Ni3NCl3 (Pm-3m)

This crystal was modelled from Mg3NCl3 (Pm-3m; itself made from Mg3NF3 by substitution) by replacing Mg by Ni.

PBEsol: plane-wave DFT (Quantum ESPRESSO), gave the structure
PW91+U: plane-wave DFT (VASP; U = 4.5 eV on Mn d, U = 6.2 eV on Ni d, U = 5 eV on Zn d), relaxed for itself
PET-OMat-S: machine-learned potential, relaxed for itself

Computing times, on virtual CPUs of a shared server
Method | k-points | One run
PBEsol (Quantum ESPRESSO) | 7×7×7 | 3.5 min on 1 CPU
PW91+U (VASP) | 7×7×7 | not given
PET-OMat-S | n/a | under 1 s on 1 CPU
One run is the wall time to compute the 7-atom cell from scratch, at fixed geometry with those k-points, plus any analysis of its bands, orbitals and charges, which differs between methods.

A machine-learned potential finds that this structure, once disturbed, distorts and gains at least 348 meV per atom. The density of states is a broadened average over interpolated bands, and can be 20% or more from the value at the Fermi level itself. The properties listed below are for a state with no moment on Ni.

{"space_group": "Pm-3m (No. 221)", "abc_angstrom": [4.502, 4.502, 4.502], "angles": [90, 90, 90], "sites": [["N", "1b", 0.5, 0.5, 0.5], ["Ni", "3c", 0, 0.5, 0.5], ["Cl", "3d", 0, 0, 0.5]]}

At 0 K, PET-OMat-S finds it unstable, with imaginary vibration at the zone centre (down to 195i cm⁻¹). In PBEsol it is unstable against its elements.

Method | Formation energy (eV/atom) | Volume per atom (Å³) | Bulk modulus (GPa) | Density of states at E_F (states/eV per atom)
PBEsol | 0.082 | 13.03 | n/a | 0.68
PW91+U | n/a | 13.38 | n/a | 0.65
PET-OMat-S | 0.057 | 13.82 | 98 | n/a

It has no band gap in PBEsol, and the states at the Fermi level are mainly Ni d.